Relaxed structures: SrLa2Sn2

Films of SrLa2Sn2 with (100) faces were cut to different thicknesses. Each has the bulk's composition, and bare surfaces. Indices refer to the conventional cell of the ordered crystal (P4/mbm). The in-plane lattice was held at the bulk's, and all atoms relaxed.

SrLa2Sn2 (P4/mbm), relaxed in PBEsol (our DFT code):
{"group": "P4/mbm", "cell": {"a": 9.088, "c": 3.983}, "sites": [["La", "4h", 0.13, 0.63, 0.5], ["Sn", "4g", 0.1678, 0.3322, 0], ["Sr", "2a", 0, 0, 0]]}

SrLa2Sn2 (P4/mbm), relaxed in r2SCAN+SOC (our DFT code):
{"group": "P4/mbm", "cell": {"a": 9.076, "c": 4.2}, "sites": [["La", "4h", 0.1333, 0.6333, 0.5], ["Sn", "4g", 0.1665, 0.3335, 0], ["Sr", "2a", 0, 0, 0]]}

SrLa2Sn2 (P4/mbm), relaxed in AM05 (SIESTA):
{"group": "P4/mbm", "cell": {"a": 9.188, "c": 3.967}, "sites": [["La", "4h", 0.1344, 0.6344, 0.5], ["Sn", "4g", 0.1656, 0.3344, 0], ["Sr", "2a", 0, 0, 0]]}

The (100) surface of SrLa2Sn2 (P4/mbm), 4.5 Å film, relaxed in r2SCAN (our DFT code):
5
Lattice="9.0841 0 0 0 4.1949 0 0 0 16.0234" pbc="T T F"
La 5.675 2.097 6.378
Sn 3.354 0 7.139
Sr 0 0 8.012
Sn 5.73 0 8.884
La 3.409 2.097 9.645

The (100) surface of SrLa2Sn2 (P4/mbm), 4.5 Å film, relaxed in PBEsol (our DFT code):
5
Lattice="9.0874 0 0 0 3.983 0 0 0 16.0234" pbc="T T F"
La 5.833 1.991 6.37
Sn 3.396 0 7.091
Sr 0 0 8.012
Sn 5.691 0 8.933
La 3.255 1.991 9.653

The (100) surface of SrLa2Sn2 (P4/mbm), 4.5 Å film, relaxed in r2SCAN+SOC (our DFT code):
5
Lattice="9.0763 0 0 0 4.1998 0 0 0 16.0234" pbc="T T F"
La 5.671 2.1 6.38
Sn 3.352 0 7.138
Sr 0 0 8.012
Sn 5.724 0 8.885
La 3.405 2.1 9.643

The (100) surface of SrLa2Sn2 (P4/mbm), 4.5 Å film, relaxed in AM05 (SIESTA):
5
Lattice="9.1876 0 0 0 3.9671 0 0 0 16.0234" pbc="T T F"
La 5.998 1.984 6.452
Sn 3.485 0 6.994
Sr 0 0 8.012
Sn 5.703 0 9.029
La 3.189 1.984 9.571

The (100) surface of SrLa2Sn2 (P4/mbm), 9.0 Å film, relaxed in r2SCAN (our DFT code):
10
Lattice="9.0841 0 0 0 4.1949 0 0 0 20.5325" pbc="T T F"
La 5.828 2.097 6.678
Sn 3.524 0 7.216
Sr 0.181 0 7.738
Sn 5.619 0 9.235
La 3.017 2.097 9.787
La 7.559 2.097 10.746
Sn 1.077 0 11.297
Sr 4.723 0 12.795
Sn 8.066 0 13.316
La 1.286 2.097 13.855

The (100) surface of SrLa2Sn2 (P4/mbm), 9.0 Å film, relaxed in PBEsol (our DFT code):
10
Lattice="9.0874 0 0 0 3.983 0 0 0 20.5325" pbc="T T F"
La 5.934 1.991 6.639
Sn 3.5 0 7.166
Sr 0.164 0 7.81
Sn 5.587 0 9.19
La 2.991 1.991 9.776
La 7.535 1.991 10.756
Sn 1.043 0 11.342
Sr 4.708 0 12.723
Sn 8.044 0 13.367
La 1.39 1.991 13.894

The (100) surface of SrLa2Sn2 (P4/mbm), 9.0 Å film, relaxed in r2SCAN+SOC (our DFT code):
10
Lattice="9.0763 0 0 0 4.1998 0 0 0 20.5325" pbc="T T F"
La 5.824 2.1 6.681
Sn 3.519 0 7.218
Sr 0.179 0 7.74
Sn 5.616 0 9.236
La 3.015 2.1 9.785
La 7.553 2.1 10.748
Sn 1.078 0 11.296
Sr 4.717 0 12.793
Sn 8.057 0 13.315
La 1.285 2.1 13.852

The (100) surface of SrLa2Sn2 (P4/mbm), 9.0 Å film, relaxed in AM05 (SIESTA):
10
Lattice="9.1876 0 0 0 3.9671 0 0 0 20.5325" pbc="T T F"
La 6.04 1.984 6.674
Sn 3.545 0 7.122
Sr 0.177 0 7.823
Sn 5.603 0 9.22
La 3.01 1.984 9.779
La 7.604 1.984 10.754
Sn 1.009 0 11.312
Sr 4.771 0 12.71
Sn 8.139 0 13.411
La 1.446 1.984 13.858

The (100) surface of SrLa2Sn2 (P4/mbm), 13.5 Å film, relaxed in r2SCAN (our DFT code):
15
Lattice="9.0841 0 0 0 4.1949 0 0 0 25.0416" pbc="T T F"
Sn 3.081 0 6.593
La 5.458 2.097 6.923
Sr 0.045 0 7.891
La 3.406 2.097 9.307
Sn 6.113 0 9.473
Sn 1.489 0 10.994
La 7.909 2.097 11.288
Sr 4.542 0 12.521
La 1.175 2.097 13.754
Sn 7.595 0 14.048
Sn 2.971 0 15.568
La 5.678 2.097 15.735
Sr 9.039 0 17.15
La 3.626 2.097 18.119
Sn 6.003 0 18.449

The (100) surface of SrLa2Sn2 (P4/mbm), 13.5 Å film, relaxed in PBEsol (our DFT code):
15
Lattice="9.0874 0 0 0 3.983 0 0 0 25.0416" pbc="T T F"
Sn 3.066 0 6.543
La 5.533 1.991 6.907
Sr 0.053 0 7.897
La 3.428 1.991 9.276
Sn 6.135 0 9.484
Sn 1.507 0 10.987
La 7.934 1.991 11.325
Sr 4.544 0 12.521
La 1.154 1.991 13.717
Sn 7.58 0 14.055
Sn 2.953 0 15.558
La 5.66 1.991 15.765
Sr 9.035 0 17.145
La 3.554 1.991 18.134
Sn 6.021 0 18.499

The (100) surface of SrLa2Sn2 (P4/mbm), 13.5 Å film, relaxed in r2SCAN+SOC (our DFT code):
15
Lattice="9.0763 0 0 0 4.1998 0 0 0 25.0416" pbc="T T F"
Sn 3.087 0 6.608
La 5.46 2.1 6.927
Sr 0.044 0 7.885
La 3.395 2.1 9.313
Sn 6.105 0 9.473
Sn 1.482 0 10.996
La 7.895 2.1 11.285
Sr 4.538 0 12.521
La 1.181 2.1 13.757
Sn 7.595 0 14.045
Sn 2.971 0 15.569
La 5.681 2.1 15.729
Sr 9.032 0 17.156
La 3.616 2.1 18.115
Sn 5.99 0 18.434

The (100) surface of SrLa2Sn2 (P4/mbm), 13.5 Å film, relaxed in AM05 (SIESTA):
15
Lattice="9.1876 0 0 0 3.9671 0 0 0 25.0416" pbc="T T F"
Sn 3.106 0 6.443
La 5.662 1.984 6.767
Sr 0.082 0 7.872
La 3.402 1.984 9.267
Sn 6.177 0 9.4
Sn 1.505 0 11.003
La 7.976 1.984 11.252
Sr 4.594 0 12.521
La 1.211 1.984 13.79
Sn 7.682 0 14.038
Sn 3.011 0 15.642
La 5.785 1.984 15.774
Sr 9.106 0 17.17
La 3.526 1.984 18.275
Sn 6.082 0 18.599
